Relaxed structures from a DFT study of Zn on Zr's site in ZrO2 (P42/nmc)

They can include metastable forms and reference structures, such as a clean host or a free molecule. Learned potentials proposed many of the starting structures, and made any amorphous part.

A periodic cell (O96ZnZr47, charge +2, atomic moments summing to 1.8 μB), relaxed in r2SCAN:
144
Lattice="0 -7.2017 10.4544 7.2017 -10.8025 0 7.2017 10.8025 0" pbc="T T T"
O 4.508 -2.723 0.245
O 8.075 -2.703 0.215
O 11.68 0.887 0.228
O 4.49 -6.296 0.262
O 8.097 -6.328 0.263
O 11.694 -2.708 0.265
O 0.876 0.907 0.268
O 4.512 0.907 0.26
O 8.091 0.902 0.273
O 4.454 4.501 0.26
O 8.104 4.497 0.261
O 8.079 8.088 0.261
Zr 4.486 -4.504 1.307
Zr 8.055 -4.514 1.274
Zr 11.736 -4.503 1.307
Zr 0.808 -0.904 1.298
Zr 4.57 -0.916 1.271
Zr 8.072 -0.903 1.274
Zr 11.658 -0.919 1.271
Zr 4.452 2.708 1.344
Zr 8.072 2.687 1.304
Zr 11.681 2.698 1.281
Zr 8.111 6.297 1.304
Zr 8.138 -8.104 1.356
O 2.702 -1.019 2.25
O 9.883 -4.562 2.343
O 6.27 -4.487 2.335
O 9.872 -0.899 2.325
O 9.88 2.706 2.332
O 6.302 -8.158 2.372
O 9.903 -7.912 2.419
O 2.698 -4.549 2.363
O 6.312 -0.921 2.355
O 13.433 -0.925 2.373
O 6.26 2.672 2.374
O 6.331 6.381 2.36
O 8.108 -9.973 2.846
O 8.102 -2.731 2.845
O 4.467 0.857 2.831
O 11.657 0.901 2.835
O 4.557 4.583 2.849
O 4.519 -6.355 2.883
O 8.042 -6.262 2.876
O 0.912 -2.686 2.898
O 4.492 -2.712 2.879
O 11.679 -2.718 2.883
O 8.068 0.907 2.887
O 8.085 4.484 2.87
Zn 2.713 0.431 3.517
Zr 6.236 -9.914 3.818
Zr 9.909 -6.129 3.809
Zr 6.291 -6.365 3.934
Zr 2.702 -6.333 3.905
Zr 2.709 -2.757 3.937
Zr 6.299 -2.747 3.917
Zr 13.504 -2.722 3.933
Zr 9.878 -2.633 3.877
Zr 6.228 0.889 3.939
Zr 9.846 0.889 3.889
Zr 6.317 4.455 3.896
O 9.592 -9.004 4.876
O 10.004 -4.377 4.949
O 6.301 -0.926 4.946
O 6.655 -11.575 4.952
O 6.487 -8.19 5.038
O 2.771 -4.557 4.982
O 6.38 -4.573 4.954
O 13.374 -4.61 4.968
O 2.66 -0.984 4.976
O 9.914 -0.897 4.964
O 6.314 2.726 5.007
O 9.93 2.665 4.958
O 11.405 -6.47 5.442
O 4.568 -9.94 5.45
O 4.575 -6.373 5.501
O 8.332 -6.332 5.479
O 0.848 -2.841 5.492
O 4.555 -2.745 5.494
O 8.084 -2.697 5.473
O 11.89 -2.626 5.506
O 8.099 0.888 5.493
O 8.145 4.472 5.48
O 8.629 -9.584 5.575
O 4.641 0.91 5.55
Zr 4.448 -8.165 6.517
Zr 8.101 -4.466 6.519
Zr 11.689 -4.531 6.489
Zr 4.484 -0.919 6.489
Zr 8.059 -0.903 6.536
Zr 8.104 2.667 6.529
Zr 8.114 -11.896 6.559
Zr 11.795 -8.142 6.616
Zr 0.895 -4.596 6.569
Zr 4.479 -4.542 6.555
Zr 11.664 -0.896 6.578
Zr 7.963 -7.891 6.768
O 9.899 -8.053 7.491
O 6.286 -11.736 7.573
O 9.909 -11.664 7.575
O 2.695 -8.128 7.568
O 9.889 -4.558 7.551
O 2.668 -4.473 7.601
O 6.305 -4.532 7.567
O 13.507 -4.488 7.58
O 6.274 -0.905 7.582
O 9.875 -0.931 7.577
O 6.346 2.692 7.633
O 6.174 -8.036 7.677
O 8.035 -9.845 8.018
O 8.104 -13.442 8.094
O 4.479 -9.943 8.087
O 0.898 -6.303 8.104
O 8.057 -6.31 8.149
O 11.746 -6.289 8.069
O 4.44 -6.227 8.123
O 4.485 -2.727 8.108
O 8.085 -2.736 8.085
O 11.665 -2.747 8.096
O 4.489 0.949 8.138
O 8.09 0.871 8.106
Zr 6.267 -13.522 9.13
Zr 9.858 -9.921 9.107
Zr 9.943 -6.294 9.124
Zr 6.282 -2.706 9.137
Zr 2.675 -9.908 9.154
Zr 6.275 -9.929 9.151
Zr 2.673 -6.301 9.174
Zr 6.21 -6.267 9.197
Zr 13.512 -6.285 9.176
Zr 2.712 -2.713 9.189
Zr 9.877 -2.704 9.152
Zr 6.293 0.883 9.169
O 9.891 -8.108 10.137
O 6.266 -15.302 10.202
O 6.311 -11.723 10.182
O 9.87 -11.691 10.178
O 2.691 -8.11 10.163
O 6.279 -8.11 10.215
O 13.506 -8.104 10.22
O 2.69 -4.522 10.247
O 6.286 -4.476 10.212
O 9.911 -4.51 10.177
O 6.271 -0.924 10.203
O 9.887 -0.903 10.192

A periodic cell (O96ZnZr47, charge -1, atomic moments summing to 0.9 μB), relaxed in r2SCAN:
144
Lattice="0 -7.2017 10.4544 7.2017 -10.8025 0 7.2017 10.8025 0" pbc="T T T"
O 4.484 0.889 0.231
O 4.53 -6.304 0.273
O 8.108 -6.258 0.25
O 4.504 -2.688 0.259
O 8.127 -2.69 0.267
O 11.718 -2.7 0.285
O 8.127 0.9 0.266
O 11.738 0.898 0.275
O 4.495 4.477 0.271
O 8.109 4.485 0.273
O 8.089 8.044 0.251
O 0.899 0.892 0.547
Zr 8.13 -8.006 1.326
Zr 4.504 -4.485 1.299
Zr 8.118 -4.474 1.315
Zr 11.707 -4.526 1.304
Zr 0.925 -1.011 1.327
Zr 4.488 -0.887 1.315
Zr 8.107 -0.891 1.318
Zr 11.716 -0.899 1.329
Zr 4.485 2.669 1.314
Zr 8.103 2.687 1.319
Zr 11.715 2.699 1.323
Zr 8.115 6.267 1.32
O 9.921 -7.898 2.286
O 2.708 -4.554 2.321
O 6.31 -4.512 2.325
O 9.912 -4.453 2.328
O 2.718 -1.122 2.281
O 6.289 -0.908 2.329
O 9.902 -0.902 2.336
O 6.288 2.697 2.333
O 9.9 2.687 2.326
O 6.311 6.298 2.334
O 6.328 -8.155 2.352
O 13.53 -0.852 2.356
O 4.452 0.892 2.847
O 4.513 -6.333 2.878
O 8.09 -6.285 2.887
O 4.524 -2.756 2.898
O 0.886 -2.727 2.89
O 8.103 -2.698 2.879
O 11.722 -2.679 2.887
O 8.08 0.891 2.883
O 11.684 0.894 2.882
O 4.524 4.548 2.907
O 8.104 4.488 2.903
O 8.206 -9.909 3.064
Zr 9.916 -6.419 3.939
Zr 2.717 -6.265 3.937
Zr 6.3 -6.294 3.916
Zr 6.313 -2.704 3.911
Zr 9.915 -2.75 3.926
Zr 13.504 -2.723 3.925
Zr 2.717 -2.594 3.939
Zr 6.226 0.896 3.895
Zr 9.88 0.893 3.92
Zr 6.306 4.495 3.923
Zr 6.274 -9.91 3.953
Zn 2.805 0.895 3.972
O 6.22 -11.753 4.944
O 6.209 -8.066 4.936
O 9.897 -4.558 4.941
O 2.702 -4.456 4.939
O 6.377 -0.919 4.927
O 9.918 -0.922 4.941
O 6.377 2.708 4.933
O 9.922 2.707 4.936
O 9.896 -8.185 4.992
O 6.304 -4.5 4.955
O 13.511 -4.513 4.967
O 2.693 -0.827 4.991
O 4.505 -9.912 5.497
O 7.86 -9.906 5.544
O 4.463 -6.268 5.492
O 8.096 -6.333 5.493
O 11.709 -6.34 5.499
O 0.901 -2.683 5.497
O 4.505 -2.669 5.491
O 8.139 -2.727 5.498
O 11.663 -2.746 5.504
O 8.162 0.895 5.507
O 4.714 0.895 5.551
O 8.144 4.516 5.556
Zr 8.129 -11.695 6.526
Zr 4.513 -8.092 6.502
Zr 8.136 -8.119 6.525
Zr 11.705 -8.135 6.534
Zr 0.909 -4.477 6.546
Zr 4.504 -4.475 6.517
Zr 8.119 -4.522 6.521
Zr 11.707 -4.536 6.531
Zr 4.501 -0.879 6.532
Zr 8.109 -0.911 6.51
Zr 11.711 -0.924 6.513
Zr 8.103 2.681 6.529
O 6.307 -11.709 7.56
O 9.913 -11.725 7.583
O 2.707 -8.087 7.555
O 6.312 -8.104 7.553
O 9.914 -8.103 7.586
O 2.713 -4.508 7.561
O 6.313 -4.507 7.552
O 9.91 -4.514 7.564
O 13.504 -4.507 7.566
O 6.313 -0.912 7.561
O 9.905 -0.902 7.561
O 6.306 2.705 7.568
O 8.109 -13.518 8.108
O 4.502 -9.898 8.099
O 8.127 -9.909 8.116
O 4.521 -6.305 8.086
O 8.117 -6.307 8.106
O 11.709 -6.3 8.12
O 4.51 -2.72 8.11
O 8.113 -2.715 8.112
O 11.708 -2.701 8.11
O 4.498 0.89 8.125
O 8.106 0.902 8.106
O 0.901 -6.291 8.236
Zr 6.303 -13.494 9.144
Zr 2.708 -9.912 9.128
Zr 6.298 -9.896 9.126
Zr 2.751 -6.315 9.136
Zr 6.314 -6.309 9.128
Zr 2.71 -2.705 9.145
Zr 6.308 -2.718 9.14
Zr 9.912 -2.704 9.142
Zr 6.311 0.884 9.146
Zr 9.912 -9.899 9.177
Zr 9.906 -6.302 9.154
Zr 13.474 -6.305 9.18
O 6.339 -15.296 10.185
O 6.303 -11.685 10.167
O 9.927 -11.706 10.184
O 2.654 -8.107 10.161
O 6.321 -8.099 10.167
O 9.927 -8.096 10.193
O 13.533 -8.119 10.186
O 2.662 -4.517 10.165
O 6.31 -4.519 10.171
O 9.929 -4.502 10.177
O 6.282 -0.923 10.172
O 9.922 -0.907 10.17

A periodic cell (O96ZnZr47, charge +1, atomic moments summing to 0.9 μB), relaxed in r2SCAN:
144
Lattice="0 -7.2017 10.4544 7.2017 -10.8025 0 7.2017 10.8025 0" pbc="T T T"
O 8.104 -6.223 0.218
O 8.114 -2.678 0.227
O 8.127 0.905 0.249
O 8.105 8.012 0.218
O 4.555 -6.312 0.273
O 4.485 -2.681 0.258
O 11.738 -2.693 0.276
O 4.463 0.899 0.258
O 11.755 0.898 0.268
O 4.471 4.48 0.269
O 8.113 4.478 0.256
O 0.944 0.895 0.529
Zr 8.117 -7.977 1.251
Zr 4.509 -4.48 1.274
Zr 11.71 -4.517 1.279
Zr 8.103 -4.443 1.316
Zr 0.915 -1.036 1.25
Zr 4.446 -0.881 1.344
Zr 8.094 -0.892 1.3
Zr 11.734 -0.9 1.323
Zr 8.092 2.69 1.311
Zr 11.731 2.693 1.325
Zr 8.103 6.245 1.327
Zr 4.446 2.674 1.352
O 9.843 -8.015 2.338
O 2.722 -4.543 2.33
O 6.29 -4.47 2.336
O 9.921 -4.463 2.328
O 2.641 -0.993 2.333
O 6.288 -0.908 2.334
O 9.896 -0.92 2.319
O 6.289 2.706 2.342
O 9.895 2.717 2.325
O 6.289 6.264 2.341
O 6.393 -8.314 2.381
O 13.594 -0.704 2.385
O 4.558 -6.388 2.879
O 8.07 -6.269 2.85
O 0.869 -2.744 2.854
O 4.493 -2.697 2.885
O 8.103 -2.701 2.865
O 11.76 -2.625 2.878
O 4.483 0.899 2.856
O 8.076 0.897 2.853
O 11.611 0.898 2.859
O 4.495 4.491 2.894
O 8.105 4.499 2.898
Zr 2.724 -6.297 3.916
Zr 6.314 -6.292 3.941
Zr 9.892 -6.349 3.904
Zr 2.693 -2.659 3.902
Zr 6.299 -2.696 3.905
Zr 9.919 -2.708 3.904
Zr 13.515 -2.712 3.945
Zr 6.254 0.899 3.889
Zr 9.826 0.902 3.919
Zr 6.296 4.494 3.919
Zr 6.093 -9.903 3.982
O 8.251 -9.907 4.108
Zn 3.024 0.896 4.173
O 2.709 -4.493 4.939
O 9.912 -4.509 4.934
O 6.327 -0.901 4.947
O 9.93 -0.897 4.944
O 6.285 -11.737 5.001
O 6.284 -8.071 4.997
O 9.967 -8.105 5.031
O 6.342 -4.508 4.955
O 13.533 -4.497 4.966
O 2.768 -0.903 5.025
O 6.317 2.697 4.958
O 9.929 2.697 4.95
O 4.536 -9.903 5.484
O 4.488 -6.281 5.494
O 8.148 -6.294 5.48
O 11.744 -6.29 5.502
O 0.94 -2.715 5.479
O 4.549 -2.717 5.492
O 8.131 -2.691 5.479
O 11.69 -2.721 5.492
O 4.606 0.896 5.532
O 8.133 0.904 5.477
O 8.127 4.49 5.533
O 8.032 -9.904 5.552
Zr 4.505 -8.073 6.539
Zr 11.729 -8.076 6.544
Zr 4.503 -4.496 6.534
Zr 8.123 -4.461 6.524
Zr 11.715 -4.506 6.534
Zr 4.514 -0.934 6.538
Zr 8.107 -0.889 6.517
Zr 11.71 -0.929 6.534
Zr 8.11 2.679 6.543
Zr 8.108 -11.815 6.596
Zr 8.115 -7.993 6.597
Zr 0.916 -4.53 6.551
O 6.305 -11.729 7.589
O 9.915 -11.731 7.589
O 2.707 -8.097 7.568
O 6.305 -8.082 7.586
O 9.92 -8.078 7.594
O 2.714 -4.495 7.572
O 6.316 -4.519 7.56
O 9.915 -4.52 7.568
O 13.512 -4.492 7.575
O 6.325 -0.906 7.569
O 9.906 -0.9 7.559
O 6.322 2.705 7.586
O 8.11 -9.9 8.043
O 8.11 -13.486 8.086
O 4.515 -9.904 8.086
O 4.499 -6.309 8.109
O 8.114 -6.326 8.096
O 11.726 -6.307 8.117
O 4.52 -2.7 8.102
O 8.117 -2.727 8.097
O 11.702 -2.697 8.102
O 4.504 0.892 8.111
O 8.11 0.896 8.085
O 0.906 -6.283 8.205
Zr 2.717 -9.93 9.124
Zr 6.307 -9.875 9.136
Zr 9.91 -9.886 9.138
Zr 6.315 -2.728 9.144
Zr 9.912 -2.715 9.145
Zr 6.306 0.868 9.133
Zr 6.293 -13.479 9.15
Zr 2.722 -6.308 9.179
Zr 6.3 -6.3 9.151
Zr 9.924 -6.298 9.16
Zr 13.492 -6.306 9.186
Zr 2.727 -2.68 9.15
O 6.351 -15.287 10.194
O 6.29 -11.668 10.178
O 9.93 -11.678 10.174
O 2.656 -8.127 10.17
O 6.308 -8.089 10.184
O 9.941 -8.095 10.187
O 13.551 -8.13 10.194
O 2.656 -4.487 10.178
O 6.303 -4.514 10.184
O 9.953 -4.505 10.189
O 6.283 -0.936 10.178
O 9.942 -0.925 10.169

A periodic cell (O96ZnZr47, charge +3, atomic moments summing to 0.9 μB), relaxed in r2SCAN:
144
Lattice="0 -7.2017 10.4544 7.2017 -10.8025 0 7.2017 10.8025 0" pbc="T T T"
O 8.088 -2.685 0.239
O 11.712 -2.682 0.237
O 8.101 0.92 0.24
O 11.698 0.916 0.24
O 4.48 -6.272 0.257
O 8.125 -6.287 0.259
O 4.492 -2.691 0.251
O 0.861 0.945 0.28
O 4.511 0.925 0.28
O 4.462 4.507 0.266
O 8.104 4.523 0.256
O 8.072 8.1 0.254
Zr 4.495 -4.477 1.302
Zr 8.054 -4.479 1.302
Zr 11.748 -4.485 1.295
Zr 0.814 -0.888 1.269
Zr 4.607 -0.892 1.29
Zr 8.121 -0.892 1.259
Zr 11.695 -0.894 1.263
Zr 8.095 2.719 1.284
Zr 11.71 2.723 1.278
Zr 8.108 6.317 1.307
Zr 8.166 -8.058 1.369
Zr 4.442 2.735 1.361
O 2.702 -1.039 2.211
O 9.904 -0.872 2.333
O 9.901 2.735 2.331
O 6.333 -8.137 2.375
O 2.703 -4.567 2.367
O 9.901 -4.531 2.352
O 6.267 -4.413 2.358
O 6.357 -0.915 2.378
O 13.457 -0.915 2.373
O 6.271 2.665 2.379
O 6.333 6.383 2.355
O 9.905 -7.896 2.463
O 8.119 0.929 2.84
O 11.688 0.929 2.838
O 8.14 -9.958 2.859
O 4.538 -6.34 2.884
O 8.046 -6.216 2.859
O 0.921 -2.694 2.886
O 4.484 -2.685 2.89
O 8.117 -2.705 2.868
O 11.693 -2.705 2.864
O 4.472 0.834 2.863
O 8.066 4.469 2.884
O 4.558 4.587 2.858
Zn 2.703 0.375 3.475
Zr 6.279 -9.896 3.822
Zr 9.903 -6.075 3.814
Zr 6.331 0.911 3.833
Zr 6.306 -6.366 3.941
Zr 2.7 -6.348 3.874
Zr 2.701 -2.807 3.933
Zr 6.287 -2.717 3.932
Zr 13.519 -2.714 3.926
Zr 9.906 -2.592 3.858
Zr 9.906 0.898 3.893
Zr 6.294 4.44 3.936
O 6.443 -4.584 4.949
O 6.662 -11.56 4.951
O 9.897 -9.232 5.031
O 6.499 -8.182 5.043
O 2.709 -4.6 5
O 13.366 -4.585 4.954
O 9.901 -4.304 4.974
O 2.703 -1.06 4.979
O 9.901 -0.876 4.983
O 5.958 -0.752 4.962
O 6.11 2.63 5.046
O 9.908 2.673 4.963
O 4.56 -9.922 5.445
O 8.046 0.891 5.445
O 4.587 -6.374 5.496
O 8.395 -6.36 5.464
O 11.412 -6.357 5.465
O 0.834 -2.828 5.496
O 4.58 -2.824 5.503
O 7.919 -2.589 5.489
O 11.884 -2.588 5.485
O 8.027 4.432 5.49
O 8.719 -9.678 5.703
O 3.889 1.129 5.69
Zr 8.143 -11.855 6.528
Zr 4.467 -8.162 6.531
Zr 8.1 -4.436 6.503
Zr 11.696 -4.439 6.503
Zr 4.456 -1.05 6.533
Zr 8.127 2.65 6.54
Zr 0.909 -4.595 6.568
Zr 4.482 -4.595 6.568
Zr 8.094 -0.86 6.584
Zr 11.694 -0.866 6.591
Zr 7.988 -7.922 6.747
Zr 11.809 -7.923 6.745
O 6.317 -11.679 7.573
O 9.898 -11.635 7.61
O 2.7 -8.109 7.566
O 9.902 -7.958 7.553
O 6.288 -4.468 7.576
O 9.897 -4.525 7.56
O 13.509 -4.466 7.576
O 2.693 -4.438 7.614
O 6.281 -0.887 7.577
O 9.894 -0.892 7.59
O 6.193 -8.023 7.671
O 6.397 2.776 7.672
O 8.113 -13.429 8.092
O 4.488 -9.911 8.095
O 8.057 -9.784 8.091
O 8.04 -6.26 8.11
O 11.757 -6.254 8.105
O 0.932 -6.236 8.123
O 4.456 -6.226 8.13
O 8.108 -2.709 8.086
O 11.687 -2.7 8.085
O 4.48 -2.627 8.094
O 8.097 0.897 8.09
O 4.538 1.008 8.087
Zr 6.295 -13.487 9.13
Zr 9.899 -9.897 9.11
Zr 9.898 -6.27 9.132
Zr 6.301 -2.694 9.13
Zr 2.69 -9.886 9.171
Zr 6.295 -9.905 9.16
Zr 2.693 -6.269 9.195
Zr 6.236 -6.253 9.204
Zr 13.557 -6.249 9.206
Zr 2.697 -2.674 9.204
Zr 9.896 -2.685 9.162
Zr 6.298 0.896 9.17
O 6.273 -15.252 10.207
O 6.306 -11.699 10.199
O 9.904 -11.657 10.195
O 2.653 -8.08 10.155
O 6.285 -8.084 10.231
O 9.895 -8.086 10.162
O 13.508 -8.083 10.228
O 6.299 -4.46 10.214
O 9.9 -4.482 10.19
O 6.271 -0.907 10.199
O 9.892 -0.879 10.198
O 2.693 -4.495 10.272

A periodic cell (O40ZnZr19, charge +2, atomic moments summing to 1.7 μB), relaxed in r2SCAN:
60
Lattice="3.6008 7.2017 -5.2272 3.6008 7.2017 5.2272 7.2017 -3.6008 -5.2272" pbc="T T T"
O 9.85 2.672 -8.1
O 8.036 4.426 -7.624
Zr 9.834 4.472 -6.633
Zr 6.303 4.447 -6.52
O 10.212 2.766 -5.503
O 10.168 6.195 -5.482
O 13.507 9.945 -5.477
O 6.356 2.7 -5.433
O 6.239 6.179 -5.391
O 11.812 8.163 -5.051
O 8.287 0.938 -4.995
O 8.203 4.474 -5.01
O 8.137 7.945 -5.023
Zr 8.109 -0.896 -3.95
Zr 4.398 6.273 -3.964
Zr 8.133 2.677 -3.906
Zr 8.092 6.212 -3.856
Zr 8.05 9.746 -3.931
Zr 11.646 9.943 -3.936
Zr 4.616 2.696 -3.844
Zr 11.675 6.549 -3.846
O 2.74 2.777 -2.984
O 6.298 10.099 -2.973
O 6.272 -0.979 -2.888
O 9.848 9.814 -2.861
O 9.908 2.6 -2.818
O 6.363 2.703 -2.823
O 6.261 6.265 -2.83
O 9.853 6.357 -2.826
O 4.546 0.895 -2.363
O 8.052 0.863 -2.405
O 4.543 4.532 -2.412
O 8.085 4.515 -2.371
O 4.5 8.063 -2.391
O 7.993 8.084 -2.407
O 11.675 8.104 -2.367
O 8.159 11.683 -2.409
Zn 6.249 7.875 -1.483
Zr 6.288 11.711 -1.399
Zr 6.358 0.836 -1.292
Zr 2.718 4.476 -1.321
Zr 9.771 8.122 -1.337
Zr 2.806 0.768 -1.237
Zr 6.266 4.5 -1.247
Zr 9.792 4.542 -1.217
O 5.892 9.56 -0.432
O 2.734 2.604 -0.343
O 6.35 2.643 -0.238
O 6.176 6.301 -0.157
O 9.921 6.359 -0.238
O 0.899 0.884 0.204
O 4.508 4.32 0.165
O 8.084 4.559 0.235
O 7.882 11.562 0.177
O 8.126 8.174 0.255
Zr 4.538 5.985 1.312
Zr 8.034 6.404 1.29
O 4.455 8.074 1.479
O 6.312 6.324 2.459
O 4.49 8.161 2.944

A periodic cell (O40ZnZr19, charge +1, atomic moments summing to 0.9 μB), relaxed in r2SCAN:
60
Lattice="3.6008 7.2017 -5.2272 3.6008 7.2017 5.2272 7.2017 -3.6008 -5.2272" pbc="T T T"
O 9.752 2.652 -8.014
O 8.062 4.429 -7.567
Zr 6.288 4.329 -6.564
Zr 9.94 4.415 -6.56
O 6.283 6.23 -5.544
O 6.316 2.637 -5.442
O 9.968 2.645 -5.434
O 9.938 6.237 -5.438
O 13.453 9.865 -5.447
O 4.413 4.415 -4.963
O 8.155 4.428 -4.974
O 8.098 8.031 -4.979
O 8.125 0.839 -4.922
O 11.747 8.032 -4.928
O 6.28 6.21 -4.064
Zr 8.091 -1.002 -3.913
Zr 4.574 2.614 -3.948
Zr 8.1 2.63 -3.914
Zr 8.374 6.229 -3.937
Zr 4.192 6.271 -3.946
Zr 11.848 6.274 -3.878
Zr 7.981 9.787 -3.874
Zr 11.574 9.817 -3.872
O 9.881 2.784 -2.855
O 6.245 10.002 -2.866
O 6.318 -1.002 -2.82
O 2.812 2.735 -2.794
O 6.301 2.736 -2.801
O 10.026 6.267 -2.797
O 9.794 9.801 -2.797
O 4.535 7.903 -2.424
O 4.526 0.859 -2.346
O 8.073 0.931 -2.307
O 8.023 4.713 -2.316
O 4.581 4.759 -2.3
O 7.965 7.889 -2.342
O 11.688 8.058 -2.299
O 8.08 11.705 -2.327
Zr 6.303 0.839 -1.294
Zr 2.73 0.953 -1.332
Zr 2.697 4.496 -1.277
Zr 9.927 4.456 -1.332
Zr 9.782 7.985 -1.277
Zr 6.281 11.559 -1.273
Zr 6.294 4.388 -1.188
Zn 6.206 8.024 -1.23
O 6.317 2.591 -0.187
O 2.712 2.66 -0.226
O 9.882 6.202 -0.219
O 6.292 6.278 -0.25
O 6.301 9.765 -0.198
O 0.875 0.85 0.179
O 4.536 4.393 0.309
O 8.018 4.431 0.305
O 8.291 8.034 0.343
O 4.481 8.051 0.263
Zr 4.526 6.198 1.335
Zr 8.098 6.239 1.327
O 6.314 6.263 2.418
O 4.562 8.104 2.837

A periodic cell (O40ZnZr19, charge +4), relaxed in HSE06:
60
Lattice="3.6008 7.2017 -5.2272 3.6008 7.2017 5.2272 7.2017 -3.6008 -5.2272" pbc="T T T"
O 9.827 2.725 -8.096
O 7.974 4.519 -7.675
Zr 9.768 4.484 -6.654
Zr 6.223 4.492 -6.504
O 10.242 2.848 -5.495
O 6.064 6.272 -5.523
O 13.53 10.001 -5.522
O 6.168 2.682 -5.359
O 10.006 6.193 -5.356
O 8.079 4.466 -5.076
O 8.211 1.009 -5.038
O 8.077 8.008 -5.024
O 11.963 7.984 -5.024
Zr 4.351 6.351 -4.04
Zr 11.673 9.83 -3.972
Zr 8.161 -0.777 -3.887
Zr 8.115 2.743 -3.875
Zr 8.223 6.242 -3.943
Zr 8.037 9.817 -3.93
Zr 4.632 2.9 -3.698
Zr 11.666 6.447 -3.674
O 6.299 6.309 -3.022
O 9.921 2.648 -2.896
O 6.321 -1.003 -2.808
O 2.757 2.821 -2.806
O 6.397 2.793 -2.762
O 9.851 9.806 -2.836
O 6.304 10.02 -2.793
O 9.888 6.416 -2.742
O 8.166 11.772 -2.487
O 4.593 0.943 -2.396
O 8.046 0.922 -2.416
O 4.584 4.599 -2.41
O 8.146 4.588 -2.408
O 4.499 8.007 -2.411
O 8.065 8.057 -2.395
O 11.72 8.138 -2.367
Zn 6.282 7.792 -1.921
Zr 6.315 11.9 -1.471
Zr 6.311 0.788 -1.281
Zr 2.702 0.892 -1.35
Zr 2.794 4.525 -1.257
Zr 9.955 8.212 -1.334
Zr 6.388 4.43 -1.214
Zr 9.896 4.682 -1.217
O 6.393 2.578 -0.203
O 2.693 2.681 -0.205
O 6.315 6.17 -0.175
O 9.636 6.549 -0.157
O 6.315 8.772 -0.212
O 4.515 4.382 0.184
O 8.131 4.455 0.23
O 7.823 11.587 0.153
O 0.75 1.046 0.27
O 7.477 8.371 0.42
O 5.19 8.345 0.458
Zr 4.615 6.161 1.235
Zr 8.012 6.215 1.316
O 6.298 6.431 2.411
O 4.454 8.242 2.886

A periodic cell (O40ZnZr19, charge +3, net moment 1 μB), relaxed in HSE06:
60
Lattice="3.6008 7.2017 -5.2272 3.6008 7.2017 5.2272 7.2017 -3.6008 -5.2272" pbc="T T T"
O 9.831 2.716 -8.116
O 8.021 4.559 -7.644
Zr 9.848 4.485 -6.696
Zr 6.266 4.498 -6.512
O 6.068 6.3 -5.554
O 10.232 2.842 -5.512
O 13.521 10.023 -5.534
O 6.162 2.686 -5.398
O 10.012 6.179 -5.373
O 8.237 0.996 -5.001
O 8.065 4.47 -5.047
O 8.104 7.996 -5.021
O 11.978 7.982 -5.003
Zr 4.354 6.401 -4.048
Zr 11.682 9.831 -3.984
Zr 8.184 -0.773 -3.86
Zr 8.121 2.736 -3.878
Zr 8.21 6.241 -3.949
Zr 8.034 9.793 -3.903
Zr 4.607 2.911 -3.705
Zr 11.662 6.435 -3.681
O 6.288 6.187 -3.052
O 9.936 2.614 -2.928
O 9.875 9.862 -2.86
O 6.328 -0.962 -2.822
O 2.731 2.802 -2.801
O 6.382 2.812 -2.799
O 9.876 6.404 -2.762
O 6.314 10.114 -2.815
O 4.585 0.943 -2.381
O 8.035 0.955 -2.384
O 8.171 4.547 -2.376
O 4.527 7.991 -2.432
O 8.046 8.08 -2.414
O 11.694 8.135 -2.352
O 8.186 11.798 -2.436
O 4.545 4.542 -2.343
Zn 6.287 7.601 -1.778
Zr 6.324 11.905 -1.47
Zr 2.696 0.901 -1.373
Zr 9.87 8.222 -1.396
Zr 6.301 0.772 -1.28
Zr 6.38 4.4 -1.236
Zr 2.769 4.508 -1.244
Zr 9.89 4.709 -1.207
O 6.314 6.187 -0.253
O 6.414 2.564 -0.226
O 2.715 2.661 -0.205
O 9.608 6.571 -0.181
O 6.298 8.798 -0.195
O 4.533 4.381 0.229
O 7.818 11.62 0.191
O 0.732 1.073 0.268
O 8.112 4.472 0.262
O 7.488 8.39 0.43
O 5.151 8.341 0.465
Zr 4.605 6.157 1.24
Zr 8.038 6.242 1.321
O 6.306 6.439 2.36
O 4.44 8.231 2.899

A periodic cell (O40ZnZr19, charge +2, net moment 2 μB), relaxed in HSE06:
60
Lattice="3.6008 7.2017 -5.2272 3.6008 7.2017 5.2272 7.2017 -3.6008 -5.2272" pbc="T T T"
O 9.833 2.67 -8.099
O 8.045 4.488 -7.667
Zr 9.865 4.495 -6.711
Zr 6.337 4.433 -6.539
O 6.176 6.229 -5.578
O 10.34 2.891 -5.51
O 13.5 10.009 -5.494
O 6.318 2.75 -5.386
O 10.093 6.165 -5.362
O 8.151 4.451 -5.063
O 8.146 7.969 -4.961
O 8.395 1.001 -4.866
O 11.913 8.051 -4.917
Zr 8.086 6.169 -3.977
Zr 4.381 6.261 -4.01
Zr 11.655 9.963 -3.973
Zr 8.142 -0.868 -3.9
Zr 8.03 9.765 -3.902
Zr 8.079 2.716 -3.842
Zr 4.58 2.731 -3.748
Zr 11.536 6.594 -3.542
O 6.278 6.028 -3.059
O 9.932 2.599 -2.884
O 2.675 2.752 -2.896
O 6.297 10.196 -2.896
O 6.28 -0.899 -2.811
O 6.328 2.774 -2.788
O 9.857 9.848 -2.837
O 9.709 6.448 -2.712
O 4.488 8.07 -2.467
O 8.168 4.458 -2.369
O 7.936 8.212 -2.369
O 8.201 11.817 -2.392
O 4.523 0.964 -2.287
O 8.017 0.961 -2.3
O 4.492 4.486 -2.329
O 11.628 8.11 -2.192
Zn 6.246 7.541 -1.794
Zr 6.299 11.887 -1.451
Zr 2.618 0.875 -1.366
Zr 6.321 4.458 -1.286
Zr 9.641 8.199 -1.273
Zr 6.29 0.792 -1.221
Zr 2.748 4.527 -1.222
Zr 9.9 4.639 -1.233
O 5.965 9.178 -0.493
O 2.735 2.635 -0.271
O 6.199 6.285 -0.286
O 6.405 2.623 -0.219
O 9.955 6.419 -0.178
O 0.897 0.923 0.203
O 4.523 4.368 0.247
O 8.092 4.58 0.238
O 7.775 11.545 0.213
O 8.176 8.201 0.337
O 5.234 8.632 0.302
Zr 4.566 6.082 1.294
Zr 8.097 6.409 1.285
O 6.317 6.485 2.29
O 4.392 8.239 2.768
